CsRbO8BrCl (R3m)

This crystal was modelled from CsKO8Cl2 (R-3m) by replacing 50% of the Cl by Br in an ordered pattern, then replacing K by Rb.

Method
We optimised the atoms and lattice with plane-wave HSE06 in VASP, keeping the symmetry. We then ran evGW0@r2SCAN (VASP) on the result. For comparison we relaxed it with r2SCAN (VASP).

Computing times, on virtual CPUs of a shared Intel Xeon server
Method | k-points | One run
HSE06 (VASP) | 2×2×2 | 8.4 min on 1 CPU
r2SCAN (VASP) | 6×6×6 | 3.8 min on 2 CPUs
SCAN (VASP) | 6×6×6 | 15 min on 1 CPU
rMGGAC (VASP) | 6×6×6 | 4.5 min on 4 CPUs
MN12-SX (VASP) | 3×3×3 | 2.7 min on 16 CPUs
evGW0@r2SCAN (VASP) | 3×3×3 | 1.7 h on 16 CPUs
evGW0+BSE (VASP) | 4×4×4 | 33 min on 16 CPUs
One run is the wall time to compute the 12-atom cell from scratch, at fixed geometry with those k-points, plus any analysis of its bands, orbitals and charges, which differs between methods. Semilocal runs correct the energies, forces and stresses of HSE06 (VASP) for a coarse k-mesh, and a single run's time leaves them out. The time of a method with +BSE in its name includes its semilocal bands and screening, but not the run whose gap it borrows.

The evGW0@r2SCAN gap is rough, as its basis and k-mesh aren't fully converged. The formation energy's elemental references include the Br2 molecule. Optical values are for the mean permittivity over polarisations, from direct transitions, broadened by 0.1 eV or more, and lack excitons, local fields and phonons. They have a k-mesh of their own (8×8×8), which can leave them a few per cent off. For evGW0@r2SCAN they come from the transitions of r2SCAN, all moved by the difference between the direct gaps, which can jump by a few tenths of an eV where that gap changes its k-point or its bands. For HSE06 they come from its own bands, often on a coarser mesh. The onset of absorption is not the band gap. In tests on known crystals, it was typically 23% too low in PBEsol and 8% too low in r2SCAN, but 9% too high with the hybrid HSE06. The HSE06 k-mesh is coarse, which can put its gap about 0.1 eV off.

Structure
The crystal is trigonal (R3m). Its primitive cell in extended XYZ format, in Å:
12
Lattice="-5.9127 0 0 2.9563 -5.1205 0 2.9563 1.7068 7.9165" pbc="T T T"
O 0 0 4.058
O 0 -3.414 3.668
O 1.318 -0.761 6.219
O -1.169 -2.739 1.753
O 2.956 -3.599 6.219
O -2.956 0.357 1.753
O -1.318 -0.761 6.219
O 1.169 -2.739 1.753
Br 0 0 5.673
Cl 0 -3.414 2.238
Rb -2.956 -1.707 3.901
Cs 0 0 0.085

Properties
Band gap (eV): HSE06 gives 5.86, evGW0@r2SCAN gives 8.69, r2SCAN gives 4.13
Formation energy (eV/atom): HSE06 gives −0.540, r2SCAN gives −0.611
Volume per atom (Å³): HSE06 gives 19.97, r2SCAN gives 18.82
Onset of strong absorption (10 per μm), in eV: HSE06 gives 7.44, evGW0@r2SCAN gives 10.18, r2SCAN gives 5.71

In HSE06 the gap is direct; the valence edge is mainly O p; the conduction edge is mainly O p and Br s. LDA in the program GPAW disagrees on the volume per atom, giving 16.92 Å³. The machine-learned potential MACE-MPA-0+D3(BJ) disagrees on the formation energy, giving −0.803 eV/atom. Excitons were added by the Bethe-Salpeter equation (evGW0+BSE, in VASP), on r2SCAN bands moved rigidly to the gap of evGW0@r2SCAN. In tests, such excitons' binding energies lay 10 to 90% above those of published calculations. The ions are held still. In a polar crystal their screening weakens the real binding, at times severalfold if it is well under 1 eV. The equation's k-mesh and limited bands can put its refractive index 5% off, or 10% near the absorption edge. Too narrow a borrowed gap puts the excitons too low by as much, and an index too high. In evGW0+BSE, the lowest direct exciton's binding energy is 3.78 eV, the lowest bright exciton's energy is 6.75 eV, the onset of strong absorption is 6.65 eV and the mean refractive index at 589 nm is 1.47. The binding energy counts from the smallest direct gap, and that exciton is dark or weak.

Stability
At 0 K, the machine-learned potential MACE-MPA-0+D3(BJ) finds a vibration that is very soft or unstable.